Relaxed structures: MgCdZnSe3

In MgCdZnSe3, every Mg atom was replaced by Be or Ca. Each began in the structure of MgCdZnSe3, and the atoms and the lattice relaxed within its symmetry.

CaCdZnSe3 (P3m1), unstable to distortion according to a learned potential, relaxed in r2SCAN (GPAW):
{"group": "P3m1", "cell": {"a": 4.289, "c": 10.781}, "sites": [["Ca", "1a", 0, 0, 0.9905], ["Cd", "1b", "1/3", "2/3", 0.3465], ["Se", "1a", 0, 0, 0.7235], ["Se", "1b", "1/3", "2/3", 0.1018], ["Se", "1c", "2/3", "1/3", 0.431], ["Zn", "1c", "2/3", "1/3", 0.6567]]}
